Computed properties of CoAu6Al (P4/mmm)

This crystal was built from CoPt6Al (P4/mmm) by replacing Pt by Au. The last r2SCAN run on this cell left a force of 0.12 eV/Å and a stress of 1.6 GPa, so it isn't at rest in the electronic state that this run found.

Method
r2SCAN: meta-GGA DFT (VASP), gave the structure
PBEsol: plane-wave DFT (VASP), relaxed for itself

Computing times, on virtual CPUs of a shared Intel Xeon server
Method | k-points | One run
r2SCAN (VASP) | 8×8×2 | not given
r2SCAN (GPAW) | 8×8×2 | 12 min on 8 CPUs
PBEsol (VASP) | 8×8×2 | not given
TM (VASP) | 8×8×2 | not given
PBEsol+DMFT (w2dynamics) | 8×8×4 | not given
One run is the wall time to compute the 16-atom cell from scratch, at fixed geometry with those k-points, plus any analysis of its bands, orbitals and charges, which differs between methods. DMFT's k-points and times are for primitive cells, which can have fewer atoms, and one run covers its bands and all the iterations of its loop.

r2SCAN tends to overstate a metal's moments. The density of states is a broadened average over interpolated bands, and can be 20% or more from the value at the Fermi level itself. Bulk CoAu6Al was computed with one antiparallel order, which can lower its symmetry. At its relaxed geometry under PBEsol, the parallel order ends about 30 meV per magnetic atom lower, so the moment, gap and stability given are not the ground state's. That test may not hold for r2SCAN, which finds much larger moments.

Structure
The crystal is tetragonal (P4/mmm). Its 16-atom cell in extended XYZ format, in Å:
16
Lattice="4.1238 0 0 0 4.1238 0 0 0 15.4811" pbc="T T T"
Al 0 0 3.87
Al 0 0 11.611
Co 0 0 0
Co 0 0 7.741
Au 2.062 2.062 0
Au 2.062 2.062 3.87
Au 0 2.062 1.921
Au 0 2.062 5.819
Au 2.062 0 1.921
Au 2.062 0 5.819
Au 2.062 2.062 7.741
Au 2.062 2.062 11.611
Au 0 2.062 9.662
Au 0 2.062 13.56
Au 2.062 0 9.662
Au 2.062 0 13.56

Properties
Formation energy (eV/atom): r2SCAN gives −0.034, PBEsol gives −0.002
Volume per atom (Å³): r2SCAN gives 16.45, PBEsol gives 16.01
Density of states within 0.4 eV of E_F (states/eV per atom): r2SCAN gives 0.35, PBEsol gives 0.73

It has no band gap in r2SCAN. With 11×11×3 k-points in place of 8×8×2, r2SCAN gives a formation energy of 0.047 eV/atom and a density of states within 0.4 eV of E_F of 0.81 states/eV per atom. Dynamical mean-field theory (PBEsol+DMFT in w2dynamics; U = 7.3 eV and J = 0.88 eV on Co d) describes the paramagnet at 600 K. Such results depend on U and J. The paramagnet is a metal whose carriers scatter off the localised d electrons of Co, so no mass enhancement is given. It has unscreened d moments of up to 1.9 μB.

Stability
At 0 K, the machine-learned potential PET-OMat-S finds a vibration that is very soft or unstable.